Relaxed structures: In5PAs3Sb

In In5PAs3Sb, one As atom in 9 (site 2 of 3) was replaced by Si, S or Ge. All runs used one cell of 30 atoms, in which the atoms and the lattice relaxed.

In5PAs3Sb (C2), relaxed in r2SCAN:
{"group": "C2", "cell": {"a": 6.159, "b": 30.764, "c": 4.356, "beta": 134.99}, "sites": [["As", "2a", 0, 0.3949, 0], ["As", "2a", 0, 0.6064, 0], ["As", "2a", 0, 0.7965, 0], ["In", "2b", 0, 0.1556, 0.5], ["In", "2b", 0, 0.3456, 0.5], ["In", "2b", 0, 0.5571, 0.5], ["In", "2b", 0, 0.7474, 0.5], ["In", "2b", 0, 0.9443, 0.5], ["P", "2a", 0, 0.2015, 0], ["Sb", "2a", 0, 0.0007, 0]]}

In5PAs3Sb (C2), relaxed in PBEsol:
{"group": "C2", "cell": {"a": 6.132, "b": 30.648, "c": 4.336, "beta": 134.99}, "sites": [["As", "2b", 0, 0.3949, 0.5], ["As", "2b", 0, 0.6064, 0.5], ["As", "2b", 0, 0.7964, 0.5], ["In", "2a", 0, 0.1557, 0], ["In", "2a", 0, 0.3456, 0], ["In", "2a", 0, 0.5572, 0], ["In", "2a", 0, 0.7473, 0], ["In", "2a", 0, 0.9443, 0], ["P", "2b", 0, 0.2015, 0.5], ["Sb", "2b", 0, 0.0007, 0.5]]}

In5PAs3Sb (C2), relaxed in HSE06:
{"group": "C2", "cell": {"a": 6.155, "b": 30.742, "c": 4.352, "beta": 134.99}, "sites": [["As", "2b", 0, 0.2035, 0.5], ["As", "2b", 0, 0.3937, 0.5], ["As", "2b", 0, 0.605, 0.5], ["In", "2a", 0, 0.1543, 0], ["In", "2a", 0, 0.3445, 0], ["In", "2a", 0, 0.5556, 0], ["In", "2a", 0, 0.7526, 0], ["In", "2a", 0, 0.943, 0], ["P", "2b", 0, 0.7986, 0.5], ["Sb", "2b", 0, 0.9993, 0.5]]}

Si substituting for As (site 2 of 3) in In5PAs3Sb (C2), 1 in 9, relaxed in r2SCAN:
30
Lattice="4.3313 4.3458 0 8.6644 -4.3476 0 -2.1656 -2.1729 -15.4678" pbc="T T T"
Sb 2.166 -2.174 -15.448
Sb 6.491 -2.172 -15.44
Sb 2.173 2.171 -15.44
In 6.498 -4.347 -13.68
In 2.171 -0.005 -13.681
In 6.493 0.004 -13.681
As 4.33 -4.344 -12.169
As 0.003 -0.003 -12.169
As 4.332 -0.001 -12.162
In 0.001 -2.172 -10.624
In 4.332 -2.175 -10.624
In 8.664 -2.174 -10.637
P 2.166 -2.174 -9.229
P 6.507 -2.171 -9.229
P 10.822 -2.178 -9.229
In 6.498 -4.347 -7.81
In 2.221 -0.004 -7.771
In 6.443 0.003 -7.771
As 0.002 0 -6.295
Si 4.332 -0.001 -6.296
As 8.661 -0.002 -6.295
In 8.664 -2.174 -4.798
In 4.326 -2.121 -4.846
In 4.338 2.119 -4.846
As 6.488 -2.187 -3.257
As 10.84 -2.162 -3.257
As 6.498 2.172 -3.259
In 2.167 0.002 -1.767
In 6.497 -0.003 -1.767
In 10.83 -0.002 -1.743

Si substituting for As (site 2 of 3) in In5PAs3Sb (C2), 1 in 9, relaxed in PBEsol:
30
Lattice="4.3102 4.3253 0 8.6226 -4.3275 0 -2.1551 -2.1627 -15.404" pbc="T T T"
Sb 2.156 -2.163 -15.385
Sb 6.458 -2.162 -15.376
Sb 2.164 2.161 -15.376
In 6.467 -4.327 -13.624
In 2.161 -0.006 -13.625
In 6.461 0.005 -13.625
As 4.309 -4.324 -12.118
As 0.003 -0.003 -12.118
As 4.311 -0.001 -12.11
In 0 -2.162 -10.578
In 4.311 -2.164 -10.578
In 8.622 -2.164 -10.592
P 2.156 -2.163 -9.188
P 6.475 -2.16 -9.189
P 10.769 -2.169 -9.189
In 6.467 -4.327 -7.78
In 2.21 -0.004 -7.744
In 6.412 0.003 -7.744
As 0.004 -0.001 -6.27
Si 4.311 -0.001 -6.272
As 8.617 -0.001 -6.27
In 8.622 -2.164 -4.777
In 4.304 -2.111 -4.827
In 4.317 2.11 -4.827
As 6.454 -2.178 -3.245
As 2.168 2.177 -3.245
As 6.466 2.162 -3.248
In 2.157 0.003 -1.759
In 6.465 -0.004 -1.759
In 10.777 -0.002 -1.732

Si substituting for As (site 2 of 3) in In5PAs3Sb (C2), 1 in 9, relaxed in HSE06:
30
Lattice="4.3291 4.3448 0 8.658 -4.3445 0 -2.1646 -2.1724 -15.4655" pbc="T T T"
Sb 2.164 -2.172 -15.443
Sb 6.487 -2.171 -15.436
Sb 2.171 2.171 -15.436
In 6.493 -4.345 -13.681
In 2.169 -0.004 -13.682
In 6.49 0.005 -13.682
As 4.327 -4.342 -12.171
As 0.002 -0.003 -12.171
As 4.329 0 -12.165
In 0.001 -2.172 -10.624
In 4.328 -2.173 -10.624
In 8.658 -2.172 -10.637
P 2.164 -2.172 -9.23
P 6.502 -2.17 -9.231
P 10.815 -2.174 -9.231
In 6.493 -4.345 -7.811
In 2.218 -0.003 -7.773
In 6.44 0.003 -7.773
As 0.002 0.001 -6.293
Si 4.329 0 -6.295
As 8.656 -0.001 -6.293
In 8.658 -2.172 -4.796
In 4.323 -2.121 -4.843
In 4.335 2.121 -4.843
As 6.484 -2.184 -3.251
As 10.832 -2.16 -3.251
As 6.494 2.172 -3.252
In 2.165 0.002 -1.762
In 6.493 -0.002 -1.762
In 10.823 0 -1.74

S substituting for As (site 2 of 3) in In5PAs3Sb (C2), 1 in 9, relaxed in r2SCAN:
30
Lattice="4.3628 4.3674 0 8.7335 -4.3754 0 -2.1814 -2.1837 -15.3842" pbc="T T T"
Sb 2.184 -2.186 -15.359
Sb 6.561 -2.191 -15.365
Sb 10.904 -2.189 -15.365
In 6.551 -4.374 -13.624
In 2.178 0.003 -13.623
In 6.553 -0.009 -13.623
As 4.371 -4.379 -12.102
As 8.731 -4.369 -12.102
As 4.365 -0.003 -12.106
In 0.006 -2.182 -10.607
In 4.362 -2.191 -10.607
In 8.732 -2.19 -10.585
P 2.184 -2.186 -9.163
P 6.532 -2.19 -9.173
P 2.199 2.185 -9.173
In 6.551 -4.374 -7.776
In 2.166 0.005 -7.789
In 6.565 -0.01 -7.789
As 0.007 -0.007 -6.261
S 4.365 -0.003 -6.279
As 8.724 0.001 -6.261
In 4.373 -2.195 -4.742
In 8.732 -2.19 -4.747
In 4.358 2.19 -4.742
As 6.547 2.181 -3.252
As 6.552 -2.166 -3.241
As 2.179 2.161 -3.241
In 2.178 -0.01 -1.704
In 6.553 0.004 -1.704
In 10.914 -0.007 -1.736

S substituting for As (site 2 of 3) in In5PAs3Sb (C2), 1 in 9, relaxed in PBEsol:
30
Lattice="4.3437 4.3438 0 8.6976 -4.3542 0 -2.1718 -2.1719 -15.3125" pbc="T T T"
Sb 2.175 -2.175 -15.287
Sb 6.537 -2.181 -15.294
Sb 10.855 -2.18 -15.294
In 6.524 -4.352 -13.559
In 2.168 0.004 -13.558
In 6.527 -0.011 -13.558
As 4.347 -0.003 -12.052
As 4.354 -4.358 -12.045
As 8.694 -4.346 -12.045
In 0.008 -2.17 -10.554
In 4.343 -2.181 -10.554
In 8.696 -2.181 -10.529
P 2.175 -2.175 -9.122
P 6.503 -2.18 -9.132
P 2.191 2.173 -9.132
In 2.162 0.004 -7.751
In 6.533 -0.011 -7.751
In 6.524 -4.352 -7.744
As 0.006 -0.007 -6.234
S 4.347 -0.003 -6.25
As 8.689 0 -6.234
In 4.355 -2.179 -4.723
In 8.696 -2.181 -4.725
In 4.339 2.172 -4.723
As 6.525 -2.153 -3.225
As 2.169 2.146 -3.225
As 6.519 2.168 -3.236
In 2.167 -0.012 -1.693
In 6.528 0.005 -1.693
In 10.868 -0.009 -1.732

Ge substituting for As (site 2 of 3) in In5PAs3Sb (C2), 1 in 9, relaxed in r2SCAN:
30
Lattice="4.3361 4.3513 0 8.6749 -4.3541 0 -2.168 -2.1757 -15.4751" pbc="T T T"
Sb 2.169 -2.177 -15.451
Sb 6.497 -2.175 -15.444
Sb 2.177 2.173 -15.444
In 6.506 -4.354 -13.689
In 2.173 -0.006 -13.689
In 6.501 0.004 -13.689
As 4.335 -4.349 -12.178
As 0.003 -0.004 -12.178
As 4.337 -0.001 -12.172
In 8.674 -2.178 -10.652
In -0.001 -2.177 -10.637
In 4.339 -2.176 -10.637
P 2.169 -2.177 -9.245
P 6.516 -2.179 -9.241
P 10.833 -2.177 -9.241
In 6.506 -4.354 -7.816
In 2.203 -0.003 -7.794
In 6.471 0.001 -7.794
As 8.673 -4.349 -6.298
Ge 4.337 -0.001 -6.297
As 8.676 -0.007 -6.298
In 8.674 -2.178 -4.798
In 4.332 -2.146 -4.828
In 4.342 2.144 -4.828
As 6.502 -2.193 -3.251
As 10.847 -2.163 -3.251
As 6.505 2.175 -3.247
In 2.172 0.005 -1.759
In 6.502 -0.007 -1.759
In 10.843 -0.002 -1.732

Ge substituting for As (site 2 of 3) in In5PAs3Sb (C2), 1 in 9, relaxed in PBEsol:
30
Lattice="4.3157 4.3312 0 8.637 -4.3368 0 -2.1579 -2.1656 -15.4155" pbc="T T T"
Sb 2.16 -2.167 -15.392
Sb 6.467 -2.166 -15.384
Sb 2.168 2.163 -15.384
In 6.478 -4.336 -13.636
In 2.164 -0.007 -13.636
In 6.471 0.003 -13.636
As 4.316 -4.331 -12.13
As 0.003 -0.004 -12.13
As 4.318 -0.002 -12.123
In -0.001 -2.168 -10.594
In 4.321 -2.167 -10.594
In 8.636 -2.17 -10.61
P 2.16 -2.167 -9.208
P 6.488 -2.17 -9.204
P 10.784 -2.17 -9.204
In 6.478 -4.336 -7.789
In 2.191 -0.003 -7.77
In 6.444 0 -7.77
As 8.637 -4.333 -6.275
Ge 4.318 -0.002 -6.274
As 8.635 -0.008 -6.275
In 8.636 -2.17 -4.779
In 4.313 -2.14 -4.808
In 4.322 2.136 -4.808
As 6.471 -2.186 -3.239
As 10.801 -2.155 -3.239
As 6.475 2.164 -3.236
In 2.162 0.005 -1.752
In 6.473 -0.009 -1.752
In 10.794 -0.005 -1.722

Ge substituting for As (site 2 of 3) in In5PAs3Sb (C2), 1 in 9, relaxed in HSE06:
30
Lattice="4.3348 4.3506 0 8.6701 -4.3511 0 -2.1674 -2.1753 -15.4737" pbc="T T T"
Sb 2.168 -2.175 -15.448
Sb 6.494 -2.173 -15.442
Sb 2.176 2.173 -15.442
In 6.503 -4.351 -13.691
In 2.171 -0.005 -13.691
In 6.498 0.005 -13.691
As 4.333 -4.347 -12.181
As 0.003 -0.004 -12.181
As 4.335 0 -12.175
In 8.67 -2.176 -10.653
In -0.002 -2.177 -10.639
In 4.337 -2.174 -10.639
P 2.168 -2.175 -9.248
P 6.513 -2.178 -9.243
P 10.827 -2.173 -9.243
In 6.503 -4.351 -7.818
In 2.199 -0.003 -7.798
In 6.471 0.002 -7.798
As 8.668 -4.346 -6.296
Ge 4.335 0 -6.295
As 8.672 -0.006 -6.296
In 8.67 -2.176 -4.796
In 4.33 -2.147 -4.823
In 4.34 2.147 -4.823
As 6.499 -2.19 -3.245
As 10.841 -2.161 -3.245
As 6.502 2.175 -3.24
In 2.171 0.005 -1.754
In 6.499 -0.005 -1.754
In 10.837 0 -1.728
